Relaxed structures: CuHgF5

In CuHgF5, one Hg atom in 4 was replaced by Al, Ag or Cd. All runs used one cell of 28 atoms, in which the atoms and the lattice relaxed.

CuHgF5 (C2/m), spin-polarized, relaxed in r2SCAN:
{"group": "C2/m", "cell": {"a": 7.575, "b": 8.027, "c": 3.794, "beta": 119.77}, "sites": [["Cu", "2a", 0, 0, 0], ["F", "2c", 0, 0, 0.5], ["F", "4g", 0, 0.2334, 0], ["F", "4i", 0.2128, 0.5, 0.7172], ["Hg", "2b", 0, 0.5, 0]]}

CuHgF5 (C2/m), spin-polarized, relaxed in PBEsol:
{"group": "C2/m", "cell": {"a": 7.552, "b": 7.996, "c": 3.795, "beta": 119.21}, "sites": [["Cu", "2a", 0, 0, 0], ["F", "2c", 0, 0, 0.5], ["F", "4g", 0, 0.2362, 0], ["F", "4i", 0.2109, 0.5, 0.7217], ["Hg", "2b", 0, 0.5, 0]]}

CuHgF5 (C2/m), spin-polarized, relaxed in r2SCAN+D3(BJ)-ATM:
{"group": "C2/m", "cell": {"a": 7.55, "b": 8.019, "c": 3.79, "beta": 119.86}, "sites": [["Cu", "2a", 0, 0, 0], ["F", "2c", 0, 0, 0.5], ["F", "4g", 0, 0.2334, 0], ["F", "4i", 0.2122, 0.5, 0.7163], ["Hg", "2b", 0, 0.5, 0]]}

CuHgF5 (C2/m), spin-polarized, relaxed in HSE06:
{"group": "C2/m", "cell": {"a": 7.64, "b": 8.049, "c": 3.796, "beta": 119.61}, "sites": [["Cu", "2a", 0, 0, 0], ["F", "2c", 0, 0, 0.5], ["F", "4g", 0, 0.232, 0], ["F", "4i", 0.2165, 0.5, 0.7183], ["Hg", "2b", 0, 0.5, 0]]}

Al substituting for Hg in CuHgF5 (C2/m), 1 in 4, spin-polarized, relaxed in r2SCAN:
{"group": "C2/m", "cell": {"a": 12.979, "b": 7.933, "c": 7.348, "beta": 91.02}, "sites": [["Al", "2b", 0, 0.5, 0], ["Cu", "2a", 0, 0, 0], ["Cu", "2d", 0, 0.5, 0.5], ["Cu", "4i", 0.2422, 0.5, 0.2538], ["F", "4g", 0, 0.2786, 0], ["F", "4h", 0, 0.2687, 0.5], ["F", "4i", 0.0422, 0.5, 0.7568], ["F", "4i", 0.0684, 0, 0.219], ["F", "4i", 0.1396, 0.5, 0.44], ["F", "4i", 0.1421, 0.5, 0.0553], ["F", "4i", 0.1451, 0, 0.9062], ["F", "4i", 0.1717, 0, 0.5415], ["F", "8j", 0.2426, 0.2627, 0.2481], ["Hg", "2c", 0, 0, 0.5], ["Hg", "4i", 0.2453, 0.5, 0.7628]]}

Al substituting for Hg in CuHgF5 (C2/m), 1 in 4, spin-polarized, relaxed in PBEsol:
{"group": "C2/m", "cell": {"a": 12.728, "b": 7.871, "c": 7.601, "beta": 90.25}, "sites": [["Al", "2b", 0, 0.5, 0], ["Cu", "2a", 0, 0, 0], ["Cu", "2d", 0, 0.5, 0.5], ["Cu", "4i", 0.2437, 0.5, 0.7456], ["F", "4g", 0, 0.2688, 0], ["F", "4h", 0, 0.2709, 0.5], ["F", "4i", 0.0501, 0.5, 0.2244], ["F", "4i", 0.0665, 0, 0.7828], ["F", "4i", 0.1382, 0, 0.0947], ["F", "4i", 0.1391, 0.5, 0.5611], ["F", "4i", 0.1432, 0.5, 0.9364], ["F", "4i", 0.1683, 0, 0.4546], ["F", "8j", 0.2447, 0.26, 0.7496], ["Hg", "2c", 0, 0, 0.5], ["Hg", "4i", 0.2417, 0.5, 0.2398]]}

Al substituting for Hg in CuHgF5 (C2/m), 1 in 4, spin-polarized, relaxed in r2SCAN+D3(BJ)-ATM:
{"group": "C2/m", "cell": {"a": 12.968, "b": 7.919, "c": 7.321, "beta": 91.16}, "sites": [["Al", "2b", 0, 0.5, 0], ["Cu", "2a", 0, 0, 0], ["Cu", "2d", 0, 0.5, 0.5], ["Cu", "4i", 0.2422, 0.5, 0.254], ["F", "4g", 0, 0.2782, 0], ["F", "4h", 0, 0.2684, 0.5], ["F", "4i", 0.0418, 0.5, 0.7564], ["F", "4i", 0.0688, 0, 0.2193], ["F", "4i", 0.1396, 0.5, 0.4409], ["F", "4i", 0.1417, 0.5, 0.0553], ["F", "4i", 0.1453, 0, 0.9061], ["F", "4i", 0.1718, 0, 0.5409], ["F", "8j", 0.2423, 0.2627, 0.2483], ["Hg", "2c", 0, 0, 0.5], ["Hg", "4i", 0.2452, 0.5, 0.7631]]}

Al substituting for Hg in CuHgF5 (C2/m), 1 in 4, spin-polarized, relaxed in HSE06:
{"group": "C2/m", "cell": {"a": 13.324, "b": 7.912, "c": 7.331, "beta": 91.28}, "sites": [["Al", "2b", 0, 0.5, 0], ["Cu", "2a", 0, 0, 0], ["Cu", "2d", 0, 0.5, 0.5], ["Cu", "4i", 0.2361, 0.5, 0.2549], ["F", "4g", 0, 0.2745, 0], ["F", "4h", 0, 0.27, 0.5], ["F", "4i", 0.039, 0.5, 0.7558], ["F", "4i", 0.0654, 0, 0.2212], ["F", "4i", 0.136, 0.5, 0.059], ["F", "4i", 0.138, 0.5, 0.4445], ["F", "4i", 0.1656, 0, 0.9197], ["F", "4i", 0.1737, 0, 0.5504], ["F", "8j", 0.2366, 0.2631, 0.2526], ["Hg", "2c", 0, 0, 0.5], ["Hg", "4i", 0.2482, 0, 0.2335]]}

Ag substituting for Hg in CuHgF5 (C2/m), 1 in 4, spin-polarized, relaxed in r2SCAN:
{"group": "C2/m", "cell": {"a": 13.232, "b": 7.967, "c": 7.476, "beta": 90.72}, "sites": [["Ag", "2b", 0, 0.5, 0], ["Cu", "2a", 0, 0, 0], ["Cu", "2d", 0, 0.5, 0.5], ["Cu", "4i", 0.2474, 0, 0.2583], ["F", "4g", 0, 0.2419, 0], ["F", "4h", 0, 0.2675, 0.5], ["F", "4i", 0.0568, 0.5, 0.266], ["F", "4i", 0.0737, 0, 0.789], ["F", "4i", 0.123, 0, 0.1307], ["F", "4i", 0.1335, 0.5, 0.5953], ["F", "4i", 0.174, 0, 0.4732], ["F", "4i", 0.1784, 0.5, 0.954], ["F", "8j", 0.2464, 0.235, 0.2581], ["Hg", "2c", 0, 0, 0.5], ["Hg", "4i", 0.2447, 0.5, 0.2453]]}

Ag substituting for Hg in CuHgF5 (C2/m), 1 in 4, spin-polarized, relaxed in PBEsol:
{"group": "C2/m", "cell": {"a": 13.204, "b": 7.948, "c": 7.498, "beta": 90.68}, "sites": [["Ag", "2b", 0, 0.5, 0], ["Cu", "2a", 0, 0, 0], ["Cu", "2d", 0, 0.5, 0.5], ["Cu", "4i", 0.2477, 0, 0.2577], ["F", "4g", 0, 0.2476, 0], ["F", "4h", 0, 0.2661, 0.5], ["F", "4i", 0.0558, 0.5, 0.2613], ["F", "4i", 0.0725, 0, 0.7884], ["F", "4i", 0.1242, 0, 0.1257], ["F", "4i", 0.1344, 0.5, 0.592], ["F", "4i", 0.1721, 0, 0.4722], ["F", "4i", 0.175, 0.5, 0.9531], ["F", "8j", 0.2464, 0.2383, 0.2562], ["Hg", "2c", 0, 0, 0.5], ["Hg", "4i", 0.2445, 0.5, 0.2456]]}

Ag substituting for Hg in CuHgF5 (C2/m), 1 in 4, spin-polarized, relaxed in r2SCAN+D3(BJ)-ATM:
{"group": "C2/m", "cell": {"a": 13.203, "b": 7.956, "c": 7.458, "beta": 90.59}, "sites": [["Ag", "2b", 0, 0.5, 0], ["Cu", "2a", 0, 0, 0], ["Cu", "2d", 0, 0.5, 0.5], ["Cu", "4i", 0.2475, 0, 0.2584], ["F", "4g", 0, 0.242, 0], ["F", "4h", 0, 0.2675, 0.5], ["F", "4i", 0.057, 0.5, 0.2659], ["F", "4i", 0.0739, 0, 0.7889], ["F", "4i", 0.123, 0, 0.131], ["F", "4i", 0.1336, 0.5, 0.5953], ["F", "4i", 0.1739, 0, 0.4736], ["F", "4i", 0.1781, 0.5, 0.9542], ["F", "8j", 0.2464, 0.2349, 0.2582], ["Hg", "2c", 0, 0, 0.5], ["Hg", "4i", 0.2445, 0.5, 0.2453]]}

Ag substituting for Hg in CuHgF5 (C2/m), 1 in 4, spin-polarized, relaxed in HSE06:
{"group": "C2/m", "cell": {"a": 13.339, "b": 7.978, "c": 7.524, "beta": 91.52}, "sites": [["Ag", "2b", 0, 0.5, 0], ["Cu", "2a", 0, 0, 0], ["Cu", "2d", 0, 0.5, 0.5], ["Cu", "4i", 0.247, 0, 0.2588], ["F", "4g", 0, 0.2393, 0], ["F", "4h", 0, 0.2687, 0.5], ["F", "4i", 0.0561, 0.5, 0.2685], ["F", "4i", 0.0726, 0, 0.7914], ["F", "4i", 0.122, 0, 0.1331], ["F", "4i", 0.1328, 0.5, 0.5984], ["F", "4i", 0.1758, 0, 0.4716], ["F", "4i", 0.183, 0.5, 0.9533], ["F", "8j", 0.2461, 0.2334, 0.2586], ["Hg", "2c", 0, 0, 0.5], ["Hg", "4i", 0.2461, 0.5, 0.2443]]}

Cd substituting for Hg in CuHgF5 (C2/m), 1 in 4, spin-polarized, relaxed in r2SCAN:
{"group": "C2/m", "cell": {"a": 13.077, "b": 8.017, "c": 7.553, "beta": 90.31}, "sites": [["Cd", "2b", 0, 0.5, 0], ["Cu", "2a", 0, 0, 0], ["Cu", "2d", 0, 0.5, 0.5], ["Cu", "4i", 0.2495, 0.5, 0.251], ["F", "4g", 0, 0.232, 0], ["F", "4h", 0, 0.2671, 0.5], ["F", "4i", 0.0666, 0.5, 0.7232], ["F", "4i", 0.0732, 0, 0.2161], ["F", "4i", 0.1274, 0, 0.8793], ["F", "4i", 0.1289, 0.5, 0.3879], ["F", "4i", 0.1713, 0.5, 0.0397], ["F", "4i", 0.1759, 0, 0.5352], ["F", "8j", 0.2499, 0.2657, 0.2503], ["Hg", "2c", 0, 0, 0.5], ["Hg", "4i", 0.2476, 0.5, 0.7519]]}

Cd substituting for Hg in CuHgF5 (C2/m), 1 in 4, spin-polarized, relaxed in PBEsol:
{"group": "C2/m", "cell": {"a": 13.051, "b": 7.987, "c": 7.595, "beta": 90.4}, "sites": [["Cd", "2b", 0, 0.5, 0], ["Cu", "2a", 0, 0, 0], ["Cu", "2d", 0, 0.5, 0.5], ["Cu", "4i", 0.2496, 0.5, 0.2508], ["F", "4g", 0, 0.2331, 0], ["F", "4h", 0, 0.2645, 0.5], ["F", "4i", 0.069, 0.5, 0.7234], ["F", "4i", 0.0753, 0, 0.2169], ["F", "4i", 0.1269, 0, 0.8783], ["F", "4i", 0.1281, 0.5, 0.3856], ["F", "4i", 0.1708, 0.5, 0.0389], ["F", "4i", 0.1744, 0, 0.5355], ["F", "8j", 0.2499, 0.2368, 0.7494], ["Hg", "2c", 0, 0, 0.5], ["Hg", "4i", 0.2478, 0.5, 0.7522]]}

Cd substituting for Hg in CuHgF5 (C2/m), 1 in 4, spin-polarized, relaxed in r2SCAN+D3(BJ)-ATM:
{"group": "C2/m", "cell": {"a": 13.056, "b": 8.005, "c": 7.532, "beta": 90.44}, "sites": [["Cd", "2b", 0, 0.5, 0], ["Cu", "2a", 0, 0, 0], ["Cu", "2d", 0, 0.5, 0.5], ["Cu", "4i", 0.2495, 0.5, 0.2512], ["F", "4g", 0, 0.232, 0], ["F", "4h", 0, 0.2672, 0.5], ["F", "4i", 0.0667, 0.5, 0.7236], ["F", "4i", 0.0735, 0, 0.2163], ["F", "4i", 0.1272, 0, 0.8791], ["F", "4i", 0.1289, 0.5, 0.3882], ["F", "4i", 0.1713, 0.5, 0.0395], ["F", "4i", 0.1758, 0, 0.5348], ["F", "8j", 0.2499, 0.266, 0.2504], ["Hg", "2c", 0, 0, 0.5], ["Hg", "4i", 0.2475, 0.5, 0.752]]}
